Relaxed structures: Ba2SnO4

Films of Ba2SnO4 with (001) faces were cut to different thicknesses. Each has the bulk's composition, and bare surfaces. The in-plane lattice was held at the bulk's, and all atoms relaxed.

Ba2SnO4 (I4/mmm), relaxed in PBEsol (VASP):
{"group": "I4/mmm", "cell": {"a": 4.163, "c": 13.272}, "sites": [["Ba", "4e", 0, 0, 0.3543], ["O", "4c", 0, 0.5, 0], ["O", "4e", 0, 0, 0.1562], ["Sn", "2a", 0, 0, 0]]}

The (001) surface of Ba2SnO4 (I4/mmm), 6.6 Å film, relaxed in PBEsol (VASP):
7
Lattice="4.1632 0 0 0 4.1632 0 0 0 17.1456" pbc="T T F"
O 2.082 2.082 6.52
Ba 0 0 6.645
O 2.082 0 8.573
O 0 2.082 8.573
Sn 2.082 2.082 8.573
Ba 0 0 10.501
O 2.082 2.082 10.626

The (001) surface of Ba2SnO4 (I4/mmm), 13.3 Å film, relaxed in PBEsol (VASP):
14
Lattice="4.1632 0 0 0 4.1632 0 0 0 23.782" pbc="T T F"
O 2.082 2.082 6.514
Ba 0 0 6.648
O 2.082 0 8.566
O 0 2.082 8.566
Sn 2.082 2.082 8.562
Ba 0 0 10.511
O 2.082 2.082 10.642
O 0 0 13.14
Ba 2.082 2.082 13.271
Sn 0 0 15.22
O 2.082 0 15.216
O 0 2.082 15.216
Ba 2.082 2.082 17.134
O 0 0 17.268

The (001) surface of Ba2SnO4 (I4/mmm), 19.9 Å film, relaxed in PBEsol (VASP):
21
Lattice="4.1632 0 0 0 4.1632 0 0 0 30.4185" pbc="T T F"
O 2.082 2.082 6.513
Ba 0 0 6.646
O 2.082 0 8.565
O 0 2.082 8.565
Sn 2.082 2.082 8.56
Ba 0 0 10.508
O 2.082 2.082 10.64
O 0 0 13.136
Ba 2.082 2.082 13.273
Sn 0 0 15.209
O 2.082 0 15.209
O 0 2.082 15.209
Ba 2.082 2.082 17.145
O 0 0 17.283
O 2.082 2.082 19.778
Ba 0 0 19.911
O 2.082 0 21.854
O 0 2.082 21.854
Sn 2.082 2.082 21.858
Ba 0 0 23.772
O 2.082 2.082 23.906
